Relaxed structures: MgHg2Zn3Te6

Biaxial strain was applied to MgHg2Zn3Te6 in the (10-10) plane. Positive strain is tensile. The atoms and the rest of the lattice relaxed, so that the only stress is the imposed one.

MgHg2Zn3Te6 (P3m1), relaxed in HSE06 (VASP):
{"group": "P3m1", "cell": {"a": 4.472, "c": 22.086}, "sites": [["Hg", "1a", 0, 0, 0.8374], ["Hg", "1c", "2/3", "1/3", 0.3309], ["Mg", "1a", 0, 0, 0.5028], ["Te", "1a", 0, 0, 0.282], ["Te", "1a", 0, 0, 0.6298], ["Te", "1a", 0, 0, 0.9652], ["Te", "1c", "2/3", "1/3", 0.1238], ["Te", "1c", "2/3", "1/3", 0.4585], ["Te", "1c", "2/3", "1/3", 0.7883], ["Zn", "1a", 0, 0, 0.1612], ["Zn", "1c", "2/3", "1/3", 0.0025], ["Zn", "1c", "2/3", "1/3", 0.6676]]}

MgHg2Zn3Te6 (P3m1), relaxed in PBEsol (VASP):
{"group": "P3m1", "cell": {"a": 4.426, "c": 21.934}, "sites": [["Hg", "1a", 0, 0, 0.8384], ["Hg", "1c", "2/3", "1/3", 0.3302], ["Mg", "1a", 0, 0, 0.5034], ["Te", "1a", 0, 0, 0.2805], ["Te", "1a", 0, 0, 0.6311], ["Te", "1a", 0, 0, 0.9659], ["Te", "1c", "2/3", "1/3", 0.1234], ["Te", "1c", "2/3", "1/3", 0.4575], ["Te", "1c", "2/3", "1/3", 0.7884], ["Zn", "1a", 0, 0, 0.1603], ["Zn", "1c", "2/3", "1/3", 0.0026], ["Zn", "1c", "2/3", "1/3", 0.6683]]}

MgHg2Zn3Te6 (P3m1), -1.2% biaxial strain in the (10-10) plane, relaxed in HSE06 (VASP):
{"group": "Cm", "cell": {"a": 7.827, "b": 4.418, "c": 21.821, "beta": 90.01}, "sites": [["Hg", "2a", 0.0005, 0, 0.837], ["Hg", "2a", 0.1664, 0.5, 0.3307], ["Mg", "2a", 0.0012, 0, 0.5026], ["Te", "2a", 0.1694, 0.5, 0.1241], ["Te", "2a", 0.1705, 0.5, 0.7884], ["Te", "2a", 0.171, 0.5, 0.4591], ["Te", "2a", 0.4963, 0.5, 0.2823], ["Te", "2a", 0.4964, 0.5, 0.9655], ["Te", "2a", 0.4969, 0.5, 0.6301], ["Zn", "2a", 0.0006, 0, 0.1608], ["Zn", "2a", 0.1651, 0.5, 0.0022], ["Zn", "2a", 0.1656, 0.5, 0.667]]}

MgHg2Zn3Te6 (P3m1), -1.2% biaxial strain in the (10-10) plane, relaxed in PBEsol (VASP):
{"group": "Cm", "cell": {"a": 7.755, "b": 4.373, "c": 21.671, "beta": 90.03}, "sites": [["Hg", "2a", 0.0006, 0, 0.8379], ["Hg", "2a", 0.1663, 0.5, 0.3301], ["Mg", "2a", 0.0019, 0, 0.5032], ["Te", "2a", 0.1707, 0.5, 0.7885], ["Te", "2a", 0.1708, 0.5, 0.1238], ["Te", "2a", 0.172, 0.5, 0.4582], ["Te", "2a", 0.4954, 0.5, 0.9663], ["Te", "2a", 0.4955, 0.5, 0.6313], ["Te", "2a", 0.496, 0.5, 0.2808], ["Zn", "2a", 0.002, 0, 0.1599], ["Zn", "2a", 0.1643, 0.5, 0.0023], ["Zn", "2a", 0.1644, 0.5, 0.6676]]}

MgHg2Zn3Te6 (P3m1), -1.2% biaxial strain in the (10-10) plane, relaxed in r2SCAN (VASP):
{"group": "Cm", "cell": {"a": 7.805, "b": 4.405, "c": 21.833, "beta": 90.0}, "sites": [["Hg", "2a", 0.0009, 0, 0.8377], ["Hg", "2a", 0.1665, 0.5, 0.3308], ["Mg", "2a", 0.0021, 0, 0.5029], ["Te", "2a", 0.1683, 0.5, 0.1238], ["Te", "2a", 0.1711, 0.5, 0.7878], ["Te", "2a", 0.172, 0.5, 0.4592], ["Te", "2a", 0.4961, 0.5, 0.9661], ["Te", "2a", 0.4962, 0.5, 0.2812], ["Te", "2a", 0.4971, 0.5, 0.6304], ["Zn", "2a", 0.1648, 0.5, 0.0025], ["Zn", "2a", 0.1658, 0.5, 0.6672], ["Zn", "2a", 0.4992, 0.5, 0.1604]]}

MgHg2Zn3Te6 (P3m1), -2.4% biaxial strain in the (10-10) plane, relaxed in HSE06 (VASP):
{"group": "Cm", "cell": {"a": 7.915, "b": 4.364, "c": 21.556, "beta": 90.02}, "sites": [["Hg", "2a", 0.0012, 0, 0.8366], ["Hg", "2a", 0.1653, 0.5, 0.3306], ["Mg", "2a", 0.0043, 0, 0.5022], ["Te", "2a", 0.1719, 0.5, 0.1245], ["Te", "2a", 0.1747, 0.5, 0.7886], ["Te", "2a", 0.1773, 0.5, 0.4598], ["Te", "2a", 0.4911, 0.5, 0.966], ["Te", "2a", 0.4918, 0.5, 0.2827], ["Te", "2a", 0.4944, 0.5, 0.6303], ["Zn", "2a", 0.0011, 0, 0.1604], ["Zn", "2a", 0.1618, 0.5, 0.0019], ["Zn", "2a", 0.1652, 0.5, 0.6665]]}

MgHg2Zn3Te6 (P3m1), -2.4% biaxial strain in the (10-10) plane, relaxed in PBEsol (VASP):
{"group": "Cm", "cell": {"a": 7.847, "b": 4.32, "c": 21.408, "beta": 90.03}, "sites": [["Hg", "2a", 0.0021, 0, 0.8375], ["Hg", "2a", 0.1626, 0.5, 0.33], ["Mg", "2a", 0.0073, 0, 0.5028], ["Te", "2a", 0.1732, 0.5, 0.1242], ["Te", "2a", 0.1758, 0.5, 0.7886], ["Te", "2a", 0.1807, 0.5, 0.4589], ["Te", "2a", 0.4891, 0.5, 0.2812], ["Te", "2a", 0.4902, 0.5, 0.9667], ["Te", "2a", 0.4921, 0.5, 0.6315], ["Zn", "2a", 0.0021, 0, 0.1596], ["Zn", "2a", 0.1614, 0.5, 0.0019], ["Zn", "2a", 0.1633, 0.5, 0.667]]}

MgHg2Zn3Te6 (P3m1), -2.4% biaxial strain in the (10-10) plane, relaxed in r2SCAN (VASP):
{"group": "Cm", "cell": {"a": 7.895, "b": 4.352, "c": 21.568, "beta": 90.02}, "sites": [["Hg", "2a", 0.0026, 0, 0.8373], ["Hg", "2a", 0.1648, 0.5, 0.3306], ["Mg", "2a", 0.0051, 0, 0.5026], ["Te", "2a", 0.171, 0.5, 0.1242], ["Te", "2a", 0.1761, 0.5, 0.7881], ["Te", "2a", 0.1783, 0.5, 0.4598], ["Te", "2a", 0.4906, 0.5, 0.9665], ["Te", "2a", 0.4911, 0.5, 0.2816], ["Te", "2a", 0.4942, 0.5, 0.6306], ["Zn", "2a", 0.1614, 0.5, 0.002], ["Zn", "2a", 0.1649, 0.5, 0.6667], ["Zn", "2a", 0.4999, 0.5, 0.1601]]}

MgHg2Zn3Te6 (P3m1), -3.6% biaxial strain in the (10-10) plane, relaxed in HSE06 (VASP):
{"group": "Cm", "cell": {"a": 8.005, "b": 4.31, "c": 21.291, "beta": 90.03}, "sites": [["Hg", "2a", 0.0021, 0, 0.8362], ["Hg", "2a", 0.1641, 0.5, 0.3305], ["Mg", "2a", 0.0062, 0, 0.5018], ["Te", "2a", 0.1746, 0.5, 0.125], ["Te", "2a", 0.179, 0.5, 0.7887], ["Te", "2a", 0.1824, 0.5, 0.4605], ["Te", "2a", 0.4866, 0.5, 0.9664], ["Te", "2a", 0.4873, 0.5, 0.2831], ["Te", "2a", 0.4918, 0.5, 0.6305], ["Zn", "2a", 0.0016, 0, 0.1601], ["Zn", "2a", 0.1594, 0.5, 0.0016], ["Zn", "2a", 0.1649, 0.5, 0.6657]]}

MgHg2Zn3Te6 (P3m1), -3.6% biaxial strain in the (10-10) plane, relaxed in PBEsol (VASP):
{"group": "Cm", "cell": {"a": 7.942, "b": 4.267, "c": 21.144, "beta": 90.04}, "sites": [["Hg", "2a", 0.0052, 0, 0.8371], ["Hg", "2a", 0.1583, 0.5, 0.33], ["Mg", "2a", 0.0139, 0, 0.5025], ["Te", "2a", 0.1756, 0.5, 0.1246], ["Te", "2a", 0.1821, 0.5, 0.7886], ["Te", "2a", 0.1905, 0.5, 0.4596], ["Te", "2a", 0.4817, 0.5, 0.2818], ["Te", "2a", 0.4828, 0.5, 0.9671], ["Te", "2a", 0.4891, 0.5, 0.6316], ["Zn", "2a", 0.0023, 0, 0.1593], ["Zn", "2a", 0.1561, 0.5, 0.0015], ["Zn", "2a", 0.1625, 0.5, 0.6662]]}

MgHg2Zn3Te6 (P3m1), -3.6% biaxial strain in the (10-10) plane, relaxed in r2SCAN (VASP):
{"group": "Cm", "cell": {"a": 7.99, "b": 4.298, "c": 21.303, "beta": 90.06}, "sites": [["Hg", "2a", 0.0053, 0, 0.837], ["Hg", "2a", 0.1621, 0.5, 0.3305], ["Mg", "2a", 0.0096, 0, 0.5024], ["Te", "2a", 0.1755, 0.5, 0.1244], ["Te", "2a", 0.1818, 0.5, 0.7884], ["Te", "2a", 0.1859, 0.5, 0.4605], ["Te", "2a", 0.4833, 0.5, 0.9669], ["Te", "2a", 0.4853, 0.5, 0.2818], ["Te", "2a", 0.49, 0.5, 0.631], ["Zn", "2a", 0.0029, 0, 0.1594], ["Zn", "2a", 0.1559, 0.5, 0.0014], ["Zn", "2a", 0.1625, 0.5, 0.6664]]}

MgHg2Zn3Te6 (P3m1), -3.6% biaxial strain in the (10-10) plane, other dimensions held, relaxed in HSE06 (VASP):
{"group": "Cm", "cell": {"a": 7.745, "b": 4.31, "c": 21.291, "beta": 90.0}, "sites": [["Hg", "2a", 0.0018, 0, 0.1628], ["Hg", "2a", 0.163, 0.5, 0.6688], ["Mg", "2a", 0.0055, 0, 0.4974], ["Te", "2a", 0.1719, 0.5, 0.8756], ["Te", "2a", 0.1742, 0.5, 0.212], ["Te", "2a", 0.1775, 0.5, 0.54], ["Te", "2a", 0.4909, 0.5, 0.7179], ["Te", "2a", 0.4922, 0.5, 0.0337], ["Te", "2a", 0.4942, 0.5, 0.3698], ["Zn", "2a", 0.0013, 0, 0.8399], ["Zn", "2a", 0.1628, 0.5, 0.9982], ["Zn", "2a", 0.1648, 0.5, 0.334]]}

MgHg2Zn3Te6 (P3m1), -3.6% biaxial strain in the (10-10) plane, other dimensions held, relaxed in PBEsol (VASP):
{"group": "Cm", "cell": {"a": 7.666, "b": 4.267, "c": 21.144, "beta": 90.0}, "sites": [["Hg", "2a", 0.0055, 0, 0.1618], ["Hg", "2a", 0.1504, 0.5, 0.6689], ["Mg", "2a", 0.0217, 0, 0.4967], ["Te", "2a", 0.1725, 0.5, 0.8758], ["Te", "2a", 0.1773, 0.5, 0.2123], ["Te", "2a", 0.1936, 0.5, 0.5411], ["Te", "2a", 0.4801, 0.5, 0.7192], ["Te", "2a", 0.4871, 0.5, 0.033], ["Te", "2a", 0.4907, 0.5, 0.3689], ["Zn", "2a", 0.0023, 0, 0.8406], ["Zn", "2a", 0.1576, 0.5, 0.9981], ["Zn", "2a", 0.1612, 0.5, 0.3337]]}

MgHg2Zn3Te6 (P3m1), -3.6% biaxial strain in the (10-10) plane, other dimensions held, relaxed in r2SCAN (VASP):
{"group": "Cm", "cell": {"a": 7.723, "b": 4.298, "c": 21.303, "beta": 90.0}, "sites": [["Hg", "2a", 0.0057, 0, 0.1619], ["Hg", "2a", 0.1585, 0.5, 0.6686], ["Mg", "2a", 0.011, 0, 0.497], ["Te", "2a", 0.1699, 0.5, 0.876], ["Te", "2a", 0.1776, 0.5, 0.2124], ["Te", "2a", 0.1831, 0.5, 0.5401], ["Te", "2a", 0.487, 0.5, 0.7191], ["Te", "2a", 0.4892, 0.5, 0.0332], ["Te", "2a", 0.4945, 0.5, 0.3695], ["Zn", "2a", 0.1596, 0.5, 0.9981], ["Zn", "2a", 0.1647, 0.5, 0.3335], ["Zn", "2a", 0.4993, 0.5, 0.8405]]}
